Crystal record: Mg4ZnSe5 (I4/m)

This crystal was modelled from Mg4ZnO5 (I4/m; itself made from MgO by substitution) by replacing O by Se.

We optimised the atoms and lattice with plane-wave PBE in VASP, keeping the symmetry. We then ran the hybrid HSE06@PBE (GPAW) on the result. For comparison we relaxed it with PBEsol+U (Quantum ESPRESSO; U = 7 eV on Zn 3d with atomic projectors).

Computing times, on virtual CPUs of a shared server
Method | k-points | One run
PBE (VASP) | 5×5×5 | not given
PBEsol+U (Quantum ESPRESSO) | 5×5×5 | not given
r2SCAN (GPAW) | 5×5×5 | 21 min on 2 CPUs
HSE06@PBE (GPAW) | 3×3×3 | 4.5 min on 4 CPUs
One run is the wall time to compute the 10-atom cell from scratch, at fixed geometry with those k-points, plus any analysis of its bands, orbitals and charges, which differs between methods.

The HSE06@PBE k-mesh misses a band edge, which was reached by a step of 0.58 eV along the PBE bands.

The crystal is tetragonal (I4/m). Its primitive cell in JSON:
{"lattice_angstrom": [[-4.3336, 4.3336, 2.7406], [4.3336, -4.3336, 2.7406], [4.3336, 4.3336, -2.7406]], "species": ["Se", "Se", "Se", "Se", "Se", "Mg", "Mg", "Mg", "Mg", "Zn"], "fractional": [[0.0972, 0.296, 0.3932], [0.704, 0.0972, 0.8012], [0.296, 0.9028, 0.1988], [0.9028, 0.704, 0.6068], [0.5, 0.5, 0.0], [0.6, 0.7991, 0.3991], [0.2009, 0.6, 0.801], [0.7991, 0.4, 0.199], [0.4, 0.2009, 0.6009], [0.0, 0.0, 0.0]]}

Property | Method and value
Band gap (eV) | PBE gives 0.97, HSE06@PBE gives 1.78, PBEsol+U gives 1.02
Formation energy (eV/atom) | PBE gives −1.063
Volume per atom (Å³) | PBE gives 20.59, PBEsol+U gives 19.87
Bulk modulus (GPa) | PBE gives 63

In PBE the gap is indirect; the valence edge is mainly Se p; the conduction edge is mainly Zn s and Mg s.

At 0 K, PBE finds it unstable, with imaginary vibration at the zone centre (down to 27i cm⁻¹).